Relaxed structures: SnGe2Si5

The amount of Sb in SnGe2Si5 was varied, by putting it in place of one Sn atom in cells of 64 and 32 atoms. In each cell the atoms and the lattice relaxed.

SnGe2Si5 (Amm2), relaxed in r2SCAN+rVV10 (our DFT code):
{"group": "Amm2", "cell": {"a": 3.962, "b": 7.968, "c": 11.257}, "sites": [["Ge", "2b", 0.5, 0, 0.3744], ["Ge", "2b", 0.5, 0, 0.8885], ["Si", "2a", 0, 0, 0.2466], ["Si", "4d", 0, 0.2373, 0.1193], ["Si", "4e", 0.5, 0.2495, 0.0025], ["Sn", "2a", 0, 0, 0.7469]]}

SnGe2Si5 (Amm2), relaxed in mBEEF (VASP):
{"group": "Amm2", "cell": {"a": 3.965, "b": 7.952, "c": 11.245}, "sites": [["Ge", "2b", 0.5, 0, 0.3731], ["Ge", "2b", 0.5, 0, 0.8887], ["Si", "2a", 0, 0, 0.2463], ["Si", "4d", 0, 0.2377, 0.1194], ["Si", "4e", 0.5, 0.2494, 0.0027], ["Sn", "2a", 0, 0, 0.7477]]}

SnGe2Si5 (Amm2), relaxed in HSE06 (our DFT code):
{"group": "Amm2", "cell": {"a": 3.974, "b": 7.981, "c": 11.287}, "sites": [["Ge", "2b", 0.5, 0, 0.3744], ["Ge", "2b", 0.5, 0, 0.8879], ["Si", "2a", 0, 0, 0.2467], ["Si", "4d", 0, 0.2375, 0.1193], ["Si", "4e", 0.5, 0.2493, 0.0027], ["Sn", "2a", 0, 0, 0.7469]]}

SnGe2Si5 (Amm2), relaxed in LDA (CP2K):
{"group": "Amm2", "cell": {"a": 3.925, "b": 7.886, "c": 11.135}, "sites": [["Ge", "2b", 0.5, 0, 0.3744], ["Ge", "2b", 0.5, 0, 0.8877], ["Si", "2a", 0, 0, 0.2468], ["Si", "4d", 0, 0.2381, 0.1196], ["Si", "4e", 0.5, 0.2496, 0.0023], ["Sn", "2a", 0, 0, 0.7473]]}

Sb substituting for Sn in SnGe2Si5 (Amm2), 12.5% Sb, relaxed in r2SCAN (our DFT code):
{"group": "Cmm2", "cell": {"a": 15.864, "b": 15.955, "c": 11.312}, "sites": [["Ge", "4d", 0.125, 0, 0.6261], ["Ge", "4d", 0.1251, 0.5, 0.6256], ["Ge", "4d", 0.1252, 0.5, 0.1115], ["Ge", "4d", 0.1278, 0, 0.1101], ["Ge", "8f", 0.1246, 0.2498, 0.6116], ["Ge", "8f", 0.1252, 0.2504, 0.1254], ["Sb", "2a", 0, 0, 0.2522], ["Si", "2a", 0, 0, 0.7534], ["Si", "2b", 0, 0.5, 0.7531], ["Si", "4c", 0.25, 0.25, 0.2531], ["Si", "4d", 0.2498, 0.5, 0.7537], ["Si", "4e", 0, 0.1184, 0.88], ["Si", "4e", 0, 0.133, 0.3822], ["Si", "4e", 0, 0.2502, 0.2522], ["Si", "4e", 0, 0.368, 0.381], ["Si", "4e", 0, 0.3817, 0.8807], ["Si", "8f", 0.1244, 0.1256, 0.9968], ["Si", "8f", 0.1248, 0.3744, 0.4976], ["Si", "8f", 0.1251, 0.3757, 0.9972], ["Si", "8f", 0.1257, 0.125, 0.4975], ["Si", "8f", 0.2497, 0.3679, 0.3808], ["Si", "8f", 0.25, 0.1181, 0.881], ["Sn", "2b", 0, 0.5, 0.2533], ["Sn", "4c", 0.25, 0.25, 0.7532], ["Sn", "4d", 0.249, 0.5, 0.2553], ["Sn", "4e", 0, 0.2502, 0.7535]]}

Sb substituting for Sn in SnGe2Si5 (Amm2), 12.5% Sb, relaxed in PBEsol (our DFT code):
{"group": "Cmm2", "cell": {"a": 15.845, "b": 15.941, "c": 11.265}, "sites": [["Ge", "4d", 0.125, 0.5, 0.6255], ["Ge", "4d", 0.1251, 0, 0.6261], ["Ge", "4d", 0.1252, 0.5, 0.1114], ["Ge", "4d", 0.1281, 0, 0.11], ["Ge", "8f", 0.1245, 0.2498, 0.6115], ["Ge", "8f", 0.1252, 0.2505, 0.1252], ["Sb", "2a", 0, 0, 0.2524], ["Si", "2a", 0, 0, 0.7531], ["Si", "2b", 0, 0.5, 0.7529], ["Si", "4c", 0.25, 0.25, 0.2529], ["Si", "4d", 0.2498, 0.5, 0.7535], ["Si", "4e", 0, 0.1182, 0.8802], ["Si", "4e", 0, 0.1332, 0.3822], ["Si", "4e", 0, 0.2503, 0.252], ["Si", "4e", 0, 0.3678, 0.3811], ["Si", "4e", 0, 0.3819, 0.8808], ["Si", "8f", 0.1244, 0.1258, 0.9967], ["Si", "8f", 0.1247, 0.3746, 0.4975], ["Si", "8f", 0.1251, 0.3755, 0.997], ["Si", "8f", 0.1257, 0.1247, 0.4973], ["Si", "8f", 0.2496, 0.3677, 0.3809], ["Si", "8f", 0.25, 0.118, 0.8811], ["Sn", "2b", 0, 0.5, 0.2538], ["Sn", "4c", 0.25, 0.25, 0.7536], ["Sn", "4d", 0.2489, 0.5, 0.256], ["Sn", "4e", 0, 0.2502, 0.754]]}

Sb substituting for Sn in SnGe2Si5 (Amm2), 12.5% Sb, relaxed in r2SCAN+rVV10 (our DFT code):
{"group": "Cmm2", "cell": {"a": 15.826, "b": 15.918, "c": 11.277}, "sites": [["Ge", "4d", 0.125, 0.5, 0.6257], ["Ge", "4d", 0.1251, 0, 0.6262], ["Ge", "4d", 0.1252, 0.5, 0.1114], ["Ge", "4d", 0.1279, 0, 0.11], ["Ge", "8f", 0.1245, 0.2499, 0.6115], ["Ge", "8f", 0.1252, 0.2504, 0.1254], ["Sb", "2a", 0, 0, 0.2519], ["Si", "2a", 0, 0, 0.7533], ["Si", "2b", 0, 0.5, 0.7532], ["Si", "4c", 0.25, 0.25, 0.2532], ["Si", "4d", 0.2498, 0.5, 0.7536], ["Si", "4e", 0, 0.1184, 0.8802], ["Si", "4e", 0, 0.1329, 0.3821], ["Si", "4e", 0, 0.2502, 0.2522], ["Si", "4e", 0, 0.3681, 0.381], ["Si", "4e", 0, 0.3817, 0.8808], ["Si", "8f", 0.1245, 0.1258, 0.9969], ["Si", "8f", 0.1248, 0.3746, 0.4976], ["Si", "8f", 0.1251, 0.3755, 0.9972], ["Si", "8f", 0.1257, 0.1247, 0.4976], ["Si", "8f", 0.2496, 0.368, 0.381], ["Si", "8f", 0.25, 0.3817, 0.8809], ["Sn", "2b", 0, 0.5, 0.2532], ["Sn", "4c", 0.25, 0.25, 0.753], ["Sn", "4d", 0.2489, 0.5, 0.2554], ["Sn", "4e", 0, 0.2502, 0.7535]]}

Sb substituting for Sn in SnGe2Si5 (Amm2), 12.5% Sb, relaxed in HSE06 (our DFT code):
{"group": "Cmm2", "cell": {"a": 15.867, "b": 15.937, "c": 11.316}, "sites": [["Ge", "4d", 0.1251, 0, 0.6261], ["Ge", "4d", 0.1251, 0.5, 0.6257], ["Ge", "4d", 0.1253, 0.5, 0.1121], ["Ge", "4d", 0.1277, 0, 0.1107], ["Ge", "8f", 0.1246, 0.2498, 0.6121], ["Ge", "8f", 0.1252, 0.2504, 0.1254], ["Sb", "2a", 0, 0, 0.2521], ["Si", "2a", 0, 0, 0.753], ["Si", "2b", 0, 0.5, 0.7529], ["Si", "4c", 0.25, 0.25, 0.2528], ["Si", "4d", 0.2498, 0.5, 0.7539], ["Si", "4e", 0, 0.1183, 0.8798], ["Si", "4e", 0, 0.1326, 0.3821], ["Si", "4e", 0, 0.2502, 0.2524], ["Si", "4e", 0, 0.3682, 0.3811], ["Si", "4e", 0, 0.3818, 0.8805], ["Si", "8f", 0.1244, 0.1256, 0.9966], ["Si", "8f", 0.1248, 0.3745, 0.4974], ["Si", "8f", 0.1251, 0.3756, 0.9969], ["Si", "8f", 0.1258, 0.1249, 0.4973], ["Si", "8f", 0.2497, 0.3678, 0.3807], ["Si", "8f", 0.25, 0.1184, 0.881], ["Sn", "2b", 0, 0.5, 0.2532], ["Sn", "4c", 0.25, 0.25, 0.7531], ["Sn", "4d", 0.2491, 0.5, 0.2556], ["Sn", "4e", 0, 0.2503, 0.7537]]}

Sb substituting for Sn in SnGe2Si5 (Amm2), 12.5% Sb, relaxed in LDA (CP2K):
{"group": "Cmm2", "cell": {"a": 15.682, "b": 15.76, "c": 11.15}, "sites": [["Ge", "4d", 0.125, 0, 0.6264], ["Ge", "4d", 0.125, 0.5, 0.6258], ["Ge", "4d", 0.1252, 0.5, 0.1123], ["Ge", "4d", 0.1283, 0, 0.1102], ["Ge", "8f", 0.1245, 0.25, 0.6125], ["Ge", "8f", 0.1253, 0.2504, 0.1254], ["Sb", "2a", 0, 0, 0.2518], ["Si", "2a", 0, 0, 0.7532], ["Si", "2b", 0, 0.5, 0.753], ["Si", "4c", 0.25, 0.25, 0.253], ["Si", "4d", 0.2498, 0.5, 0.7534], ["Si", "4e", 0, 0.1189, 0.8799], ["Si", "4e", 0, 0.1331, 0.3824], ["Si", "4e", 0, 0.2505, 0.2519], ["Si", "4e", 0, 0.3687, 0.3807], ["Si", "4e", 0, 0.3813, 0.8805], ["Si", "8f", 0.1245, 0.126, 0.9969], ["Si", "8f", 0.1248, 0.3748, 0.4978], ["Si", "8f", 0.1251, 0.3754, 0.9973], ["Si", "8f", 0.1258, 0.1247, 0.4979], ["Si", "8f", 0.2497, 0.3684, 0.3806], ["Si", "8f", 0.25, 0.3813, 0.8806], ["Sn", "2b", 0, 0.5, 0.2526], ["Sn", "4c", 0.25, 0.25, 0.7525], ["Sn", "4d", 0.249, 0.5, 0.2549], ["Sn", "4e", 0, 0.2502, 0.753]]}

Sb substituting for Sn in SnGe2Si5 (Amm2), 25% Sb, relaxed in r2SCAN (our DFT code):
{"group": "Imm2", "cell": {"a": 8.041, "b": 15.855, "c": 11.209}, "sites": [["Ge", "4d", 0, 0.1248, 0.6243], ["Ge", "4d", 0, 0.1275, 0.112], ["Ge", "4d", 0, 0.3746, 0.6244], ["Ge", "4d", 0, 0.3758, 0.1103], ["Sb", "2a", 0, 0, 0.2551], ["Si", "2a", 0, 0, 0.7526], ["Si", "2b", 0, 0.5, 0.7503], ["Si", "4c", 0.2303, 0.5, 0.881], ["Si", "4c", 0.2355, 0, 0.8801], ["Si", "4d", 0, 0.2496, 0.7526], ["Si", "8e", 0.2344, 0.2492, 0.8809], ["Si", "8e", 0.249, 0.1241, 0.9982], ["Si", "8e", 0.2494, 0.3744, 0.997], ["Sn", "2b", 0, 0.5, 0.2549], ["Sn", "4d", 0, 0.252, 0.2567]]}

Sb substituting for Sn in SnGe2Si5 (Amm2), 25% Sb, relaxed in PBEsol (our DFT code):
{"group": "Imm2", "cell": {"a": 8.032, "b": 15.817, "c": 11.186}, "sites": [["Ge", "4d", 0, 0.1249, 0.6243], ["Ge", "4d", 0, 0.1279, 0.1119], ["Ge", "4d", 0, 0.3745, 0.6241], ["Ge", "4d", 0, 0.3759, 0.1097], ["Sb", "2a", 0, 0, 0.2554], ["Si", "2a", 0, 0, 0.7526], ["Si", "2b", 0, 0.5, 0.75], ["Si", "4c", 0.2301, 0.5, 0.8812], ["Si", "4c", 0.2353, 0, 0.88], ["Si", "4d", 0, 0.2497, 0.7526], ["Si", "8e", 0.234, 0.2491, 0.8809], ["Si", "8e", 0.2494, 0.124, 0.9982], ["Si", "8e", 0.2498, 0.1257, 0.497], ["Sn", "2b", 0, 0.5, 0.2553], ["Sn", "4d", 0, 0.2523, 0.2572]]}

Sb substituting for Sn in SnGe2Si5 (Amm2), 25% Sb, relaxed in r2SCAN+rVV10 (our DFT code):
{"group": "Imm2", "cell": {"a": 8.023, "b": 15.814, "c": 11.18}, "sites": [["Ge", "4d", 0, 0.1248, 0.6243], ["Ge", "4d", 0, 0.1276, 0.1121], ["Ge", "4d", 0, 0.3746, 0.6243], ["Ge", "4d", 0, 0.3758, 0.1102], ["Sb", "2a", 0, 0, 0.2551], ["Si", "2a", 0, 0, 0.7525], ["Si", "2b", 0, 0.5, 0.7501], ["Si", "4c", 0.2305, 0.5, 0.881], ["Si", "4c", 0.2355, 0, 0.88], ["Si", "4d", 0, 0.2496, 0.7525], ["Si", "8e", 0.2344, 0.2492, 0.8808], ["Si", "8e", 0.2492, 0.1241, 0.9983], ["Si", "8e", 0.2498, 0.3744, 0.9971], ["Sn", "2b", 0, 0.5, 0.255], ["Sn", "4d", 0, 0.2521, 0.2568]]}

Sb substituting for Sn in SnGe2Si5 (Amm2), 25% Sb, relaxed in mBEEF (VASP):
{"group": "Imm2", "cell": {"a": 7.995, "b": 15.809, "c": 11.175}, "sites": [["Ge", "4d", 0, 0.1249, 0.6227], ["Ge", "4d", 0, 0.1268, 0.1129], ["Ge", "4d", 0, 0.3749, 0.6228], ["Ge", "4d", 0, 0.3752, 0.1129], ["Sb", "2a", 0, 0, 0.257], ["Si", "2a", 0, 0, 0.7512], ["Si", "2b", 0, 0.5, 0.7493], ["Si", "4c", 0.2281, 0.5, 0.8814], ["Si", "4c", 0.2341, 0, 0.88], ["Si", "4d", 0, 0.2497, 0.7513], ["Si", "8e", 0.2328, 0.2494, 0.881], ["Si", "8e", 0.2473, 0.3744, 0.997], ["Si", "8e", 0.2476, 0.1241, 0.9976], ["Sn", "2b", 0, 0.5, 0.2561], ["Sn", "4d", 0, 0.2509, 0.258]]}

Sb substituting for Sn in SnGe2Si5 (Amm2), 25% Sb, relaxed in LDA (CP2K):
{"group": "Imm2", "cell": {"a": 7.94, "b": 15.671, "c": 11.063}, "sites": [["Ge", "4d", 0, 0.1248, 0.6247], ["Ge", "4d", 0, 0.1281, 0.1119], ["Ge", "4d", 0, 0.3745, 0.6245], ["Ge", "4d", 0, 0.3758, 0.1113], ["Sb", "2a", 0, 0, 0.2546], ["Si", "2a", 0, 0, 0.7525], ["Si", "2b", 0, 0.5, 0.7498], ["Si", "4c", 0.2305, 0.5, 0.8816], ["Si", "4c", 0.2365, 0, 0.8796], ["Si", "4d", 0, 0.2496, 0.7525], ["Si", "8e", 0.2354, 0.2493, 0.8804], ["Si", "8e", 0.2498, 0.1242, 0.9981], ["Si", "8e", 0.25, 0.1258, 0.4976], ["Sn", "2b", 0, 0.5, 0.2543], ["Sn", "4d", 0, 0.2519, 0.2561]]}
